Relaxed structures: YBrClI

A uniaxial stress strained YBrClI along [010]. Positive strain is tensile. Indices refer to the conventional cell of the ordered crystal (P-1). The atoms and the rest of the lattice relaxed, so that the only stress is the imposed one.

YBrClI (P-1), relaxed in r2SCAN+D3(BJ):
{"group": "P-1", "cell": {"a": 7.86, "b": 7.957, "c": 7.98, "alpha": 89.73, "beta": 77.52, "gamma": 89.87}, "sites": [["Br", "2i", 0.0551, 0.8752, 0.3171], ["Br", "2i", 0.3827, 0.1306, 0.3896], ["Cl", "2i", 0.0385, 0.3755, 0.3339], ["Cl", "2i", 0.3761, 0.6213, 0.409], ["I", "2i", 0.2795, 0.6209, 0.9053], ["I", "2i", 0.2899, 0.1271, 0.8969], ["Y", "2i", 0.2177, 0.3799, 0.6275], ["Y", "2i", 0.2225, 0.8699, 0.6276]]}

YBrClI (P-1), relaxed in rVV10:
{"group": "P-1", "cell": {"a": 7.875, "b": 7.913, "c": 8.025, "alpha": 89.7, "beta": 89.85, "gamma": 77.75}, "sites": [["Br", "2i", 0.0552, 0.3136, 0.8743], ["Br", "2i", 0.3825, 0.3856, 0.13], ["Cl", "2i", 0.0384, 0.3304, 0.3763], ["Cl", "2i", 0.3778, 0.4058, 0.622], ["I", "2i", 0.2827, 0.9131, 0.6204], ["I", "2i", 0.292, 0.9046, 0.1274], ["Y", "2i", 0.2206, 0.6291, 0.3801], ["Y", "2i", 0.2229, 0.6308, 0.8697]]}

YBrClI (P-1), -1% uniaxial strain along [010], relaxed in r2SCAN+D3(BJ):
{"group": "P-1", "cell": {"a": 7.877, "b": 7.942, "c": 7.976, "alpha": 77.88, "beta": 89.71, "gamma": 89.88}, "sites": [["Br", "2i", 0.1233, 0.9463, 0.6846], ["Br", "2i", 0.1316, 0.3819, 0.3897], ["Cl", "2i", 0.3743, 0.0373, 0.3332], ["Cl", "2i", 0.3796, 0.6275, 0.5907], ["I", "2i", 0.1271, 0.2928, 0.8958], ["I", "2i", 0.3792, 0.7193, 0.095], ["Y", "2i", 0.1299, 0.7766, 0.3736], ["Y", "2i", 0.3796, 0.215, 0.6276]]}

YBrClI (P-1), -1% uniaxial strain along [010], relaxed in rVV10:
{"group": "P-1", "cell": {"a": 7.915, "b": 7.937, "c": 7.946, "alpha": 89.86, "beta": 89.68, "gamma": 78.04}, "sites": [["Br", "2i", 0.3122, 0.0539, 0.8752], ["Br", "2i", 0.3854, 0.3819, 0.1306], ["Cl", "2i", 0.3296, 0.0371, 0.3756], ["Cl", "2i", 0.4058, 0.3757, 0.6216], ["I", "2i", 0.087, 0.7159, 0.3796], ["I", "2i", 0.096, 0.7057, 0.8728], ["Y", "2i", 0.37, 0.7763, 0.1302], ["Y", "2i", 0.3707, 0.7807, 0.6201]]}

YBrClI (P-1), -0.5% uniaxial strain along [010], relaxed in r2SCAN+D3(BJ):
{"group": "P-1", "cell": {"a": 7.896, "b": 7.916, "c": 7.982, "alpha": 89.72, "beta": 77.66, "gamma": 89.87}, "sites": [["Br", "2i", 0.0545, 0.8757, 0.3164], ["Br", "2i", 0.3824, 0.1309, 0.3896], ["Cl", "2i", 0.038, 0.3751, 0.3336], ["Cl", "2i", 0.3747, 0.6209, 0.409], ["I", "2i", 0.28, 0.6209, 0.9051], ["I", "2i", 0.291, 0.1271, 0.8965], ["Y", "2i", 0.2167, 0.3798, 0.6276], ["Y", "2i", 0.2229, 0.87, 0.6271]]}

YBrClI (P-1), -0.5% uniaxial strain along [010], relaxed in rVV10:
{"group": "P-1", "cell": {"a": 7.903, "b": 7.915, "c": 7.987, "alpha": 89.69, "beta": 89.85, "gamma": 77.87}, "sites": [["Br", "2i", 0.0546, 0.313, 0.8747], ["Br", "2i", 0.3822, 0.3855, 0.1302], ["Cl", "2i", 0.0377, 0.33, 0.376], ["Cl", "2i", 0.3769, 0.4058, 0.6219], ["I", "2i", 0.2834, 0.913, 0.6204], ["I", "2i", 0.293, 0.9044, 0.1273], ["Y", "2i", 0.2201, 0.6292, 0.38], ["Y", "2i", 0.2232, 0.6305, 0.8697]]}

YBrClI (P-1), +0.5% uniaxial strain along [010], relaxed in r2SCAN+D3(BJ):
{"group": "P-1", "cell": {"a": 7.83, "b": 7.978, "c": 7.996, "alpha": 89.73, "beta": 89.87, "gamma": 77.39}, "sites": [["Br", "2i", 0.0556, 0.3177, 0.8748], ["Br", "2i", 0.383, 0.3897, 0.1303], ["Cl", "2i", 0.0391, 0.3343, 0.3759], ["Cl", "2i", 0.3772, 0.4089, 0.6215], ["I", "2i", 0.2789, 0.9054, 0.6209], ["I", "2i", 0.2888, 0.8973, 0.1272], ["Y", "2i", 0.2184, 0.6273, 0.38], ["Y", "2i", 0.2222, 0.628, 0.8698]]}

YBrClI (P-1), +0.5% uniaxial strain along [010], relaxed in rVV10:
{"group": "P-1", "cell": {"a": 7.847, "b": 7.91, "c": 8.067, "alpha": 89.71, "beta": 89.85, "gamma": 77.61}, "sites": [["Br", "2i", 0.0558, 0.3141, 0.874], ["Br", "2i", 0.3828, 0.3858, 0.1297], ["Cl", "2i", 0.039, 0.3307, 0.3766], ["Cl", "2i", 0.3787, 0.4059, 0.6222], ["I", "2i", 0.282, 0.9131, 0.6203], ["I", "2i", 0.2909, 0.9049, 0.1275], ["Y", "2i", 0.221, 0.629, 0.3802], ["Y", "2i", 0.2225, 0.6312, 0.8696]]}

YBrClI (P-1), +1% uniaxial strain along [010], relaxed in r2SCAN+D3(BJ):
{"group": "P-1", "cell": {"a": 7.802, "b": 7.974, "c": 8.036, "alpha": 89.73, "beta": 89.86, "gamma": 77.26}, "sites": [["Br", "2i", 0.0562, 0.3182, 0.8744], ["Br", "2i", 0.3833, 0.3898, 0.13], ["Cl", "2i", 0.0397, 0.3346, 0.3762], ["Cl", "2i", 0.3782, 0.409, 0.6217], ["I", "2i", 0.2783, 0.9055, 0.6208], ["I", "2i", 0.2879, 0.8976, 0.1272], ["Y", "2i", 0.2189, 0.6272, 0.3801], ["Y", "2i", 0.2219, 0.6284, 0.8698]]}

YBrClI (P-1), +1% uniaxial strain along [010], relaxed in rVV10:
{"group": "P-1", "cell": {"a": 7.821, "b": 7.905, "c": 8.107, "alpha": 89.72, "beta": 89.84, "gamma": 77.48}, "sites": [["Br", "2i", 0.0565, 0.3147, 0.8737], ["Br", "2i", 0.3831, 0.3859, 0.1295], ["Cl", "2i", 0.0397, 0.3311, 0.3768], ["Cl", "2i", 0.3795, 0.406, 0.6223], ["I", "2i", 0.2813, 0.9132, 0.6203], ["I", "2i", 0.2899, 0.9051, 0.1276], ["Y", "2i", 0.2213, 0.6289, 0.3803], ["Y", "2i", 0.2221, 0.6316, 0.8695]]}

YBrClI (P-1), +1% uniaxial strain along [010], other dimensions held, relaxed in r2SCAN+D3(BJ):
{"group": "P-1", "cell": {"a": 7.863, "b": 7.978, "c": 8.036, "alpha": 89.72, "beta": 89.87, "gamma": 77.55}, "sites": [["Br", "2i", 0.055, 0.318, 0.8753], ["Br", "2i", 0.3828, 0.3902, 0.1307], ["Cl", "2i", 0.0385, 0.3352, 0.3755], ["Cl", "2i", 0.376, 0.4097, 0.6211], ["I", "2i", 0.2787, 0.9041, 0.6207], ["I", "2i", 0.2898, 0.8954, 0.1273], ["Y", "2i", 0.2174, 0.6264, 0.38], ["Y", "2i", 0.2228, 0.6268, 0.8698]]}

YBrClI (P-1), +1% uniaxial strain along [010], other dimensions held, relaxed in rVV10:
{"group": "P-1", "cell": {"a": 7.873, "b": 7.914, "c": 8.107, "alpha": 89.7, "beta": 89.85, "gamma": 77.73}, "sites": [["Br", "2i", 0.0553, 0.3145, 0.8744], ["Br", "2i", 0.3827, 0.3863, 0.13], ["Cl", "2i", 0.0386, 0.3317, 0.3763], ["Cl", "2i", 0.378, 0.4066, 0.622], ["I", "2i", 0.2818, 0.9117, 0.6202], ["I", "2i", 0.2915, 0.9031, 0.1276], ["Y", "2i", 0.2204, 0.628, 0.3803], ["Y", "2i", 0.2229, 0.6301, 0.8695]]}
